Relaxed structures: TiRu

Hydrostatic pressure was applied to TiRu. The atoms and the lattice relaxed at each pressure.

TiRu (Pm-3m), at 3 GPa, relaxed in PBEsol (VASP):
{"group": "Pm-3m", "cell": {"a": 3.032}, "sites": [["Ru", "1b", 0.5, 0.5, 0.5], ["Ti", "1a", 0, 0, 0]]}

TiRu (Pm-3m), at 3 GPa, relaxed in r2SCAN (VASP):
{"group": "Pm-3m", "cell": {"a": 3.057}, "sites": [["Ru", "1b", 0.5, 0.5, 0.5], ["Ti", "1a", 0, 0, 0]]}

TiRu (Pm-3m), at 6 GPa, relaxed in PBEsol (VASP):
{"group": "Pm-3m", "cell": {"a": 3.02}, "sites": [["Ru", "1b", 0.5, 0.5, 0.5], ["Ti", "1a", 0, 0, 0]]}

TiRu (Pm-3m), at 6 GPa, relaxed in PBE (ABINIT):
{"group": "Pm-3m", "cell": {"a": 3.056}, "sites": [["Ru", "1b", 0.5, 0.5, 0.5], ["Ti", "1a", 0, 0, 0]]}

TiRu (Pm-3m), at 6 GPa, relaxed in r2SCAN (VASP):
{"group": "Pm-3m", "cell": {"a": 3.044}, "sites": [["Ru", "1b", 0.5, 0.5, 0.5], ["Ti", "1a", 0, 0, 0]]}

TiRu (Pm-3m), at 9 GPa, relaxed in PBEsol (VASP):
{"group": "Pm-3m", "cell": {"a": 3.008}, "sites": [["Ru", "1b", 0.5, 0.5, 0.5], ["Ti", "1a", 0, 0, 0]]}

TiRu (Pm-3m), at 9 GPa, relaxed in PBE (ABINIT):
{"group": "Pm-3m", "cell": {"a": 3.043}, "sites": [["Ru", "1b", 0.5, 0.5, 0.5], ["Ti", "1a", 0, 0, 0]]}

TiRu (Pm-3m), at 9 GPa, relaxed in r2SCAN (VASP):
{"group": "Pm-3m", "cell": {"a": 3.033}, "sites": [["Ru", "1b", 0.5, 0.5, 0.5], ["Ti", "1a", 0, 0, 0]]}
